Relaxed structures: GeSi2

One point defect at a time was put into GeSi2: Si vacancy (next to 2 Ge and 2 Si); Ge vacancy; H interstitial. The perfect cell has 36 atoms. Its lattice was held, and the atoms relaxed.

A neutral Si vacancy (next to 2 Ge and 2 Si) in GeSi2 (C2/m), 36-atom cell, relaxed in PBE (GPAW):
35
Lattice="6.5236 5.9073 -0.0021 -6.5236 5.9073 0.0021 -4.7477 0 10.06" pbc="T T T"
Si 2.972 3.959 0.64
Si 2.972 7.856 0.64
Si -3.47 5.907 0.662
Ge 0.551 3.98 1.135
Ge -5.865 5.907 1.098
Ge 0.551 7.835 1.135
Si -0.011 1.96 2.356
Si -0.274 5.907 2.416
Si -0.011 9.855 2.356
Si -2.362 1.998 2.691
Si -2.362 9.817 2.691
Ge -2.882 4.104 3.834
Ge -2.882 7.711 3.834
Ge 3.497 5.907 3.943
Si -5.305 3.96 4.388
Si 1.084 5.907 4.389
Si -5.305 7.854 4.388
Si 0.654 3.927 5.645
Si -5.882 5.907 5.634
Si 0.654 7.887 5.645
Ge -1.749 3.943 6.076
Ge -8.283 5.907 6.104
Ge -1.749 7.872 6.076
Si -2.388 1.962 7.374
Si -2.381 5.907 7.369
Si -2.388 9.853 7.374
Si -4.725 1.972 7.719
Si -4.738 5.907 7.714
Si -4.725 9.843 7.719
Ge -5.363 3.934 8.996
Ge 1.17 5.907 8.98
Ge -5.363 7.88 8.996
Si -1.232 5.907 9.444
Si -7.755 3.932 9.47
Si -7.755 7.882 9.47

A neutral Ge vacancy in GeSi2 (C2/m), 36-atom cell, spin-polarized, relaxed in PBE (GPAW):
35
Lattice="6.5236 5.9073 -0.0021 -6.5236 5.9073 0.0021 -4.7477 0 10.06" pbc="T T T"
Si -3.518 5.907 0.629
Si 2.995 3.952 0.652
Si 2.995 7.863 0.652
Ge 0.592 3.931 1.089
Ge -5.913 5.907 1.098
Ge 0.592 7.884 1.089
Si -0.066 1.946 2.376
Si 0.03 5.907 2.379
Si -0.066 9.869 2.376
Si -2.417 1.858 2.747
Si -2.332 5.907 2.689
Si -2.417 9.956 2.747
Ge -2.984 3.902 3.947
Ge -2.984 7.912 3.947
Si -5.378 3.947 4.419
Si 1.315 5.907 4.375
Si -5.378 7.867 4.419
Si 0.678 3.965 5.619
Si -5.951 5.907 5.648
Si 0.678 7.849 5.619
Ge -8.388 5.907 5.968
Ge -1.739 3.949 6.102
Ge -1.739 7.865 6.102
Si -2.374 1.951 7.346
Si -2.374 9.864 7.346
Si -2.391 5.907 7.373
Si -4.717 1.972 7.704
Si -4.75 5.907 7.71
Si -4.717 9.842 7.704
Ge -5.364 3.934 8.977
Ge 1.171 5.907 8.975
Ge -5.364 7.881 8.977
Si -7.744 3.944 9.446
Si -1.23 5.907 9.443
Si -7.744 7.871 9.446

A neutral H interstitial in GeSi2 (C2/m), 36-atom cell, relaxed in PBE (GPAW):
{"group": "C2/m", "cell": {"a": 13.047, "b": 11.815, "c": 11.124, "beta": 115.28}, "sites": [["Ge", "4i", 0.0859, 0.5, 0.1073], ["Ge", "4i", 0.1168, 0.5, 0.6454], ["Ge", "8j", 0.0861, 0.167, 0.1077], ["Ge", "8j", 0.0867, 0.1662, 0.6071], ["H", "2d", 0, 0.5, 0.5], ["Si", "4i", 0.0792, 0, 0.2305], ["Si", "4i", 0.0867, 0, 0.7346], ["Si", "4i", 0.2396, 0, 0.4363], ["Si", "4i", 0.2491, 0, 0.9394], ["Si", "8j", 0.0842, 0.334, 0.2334], ["Si", "8j", 0.085, 0.3286, 0.7388], ["Si", "8j", 0.2473, 0.333, 0.4385], ["Si", "8j", 0.2485, 0.3332, 0.9401]]}
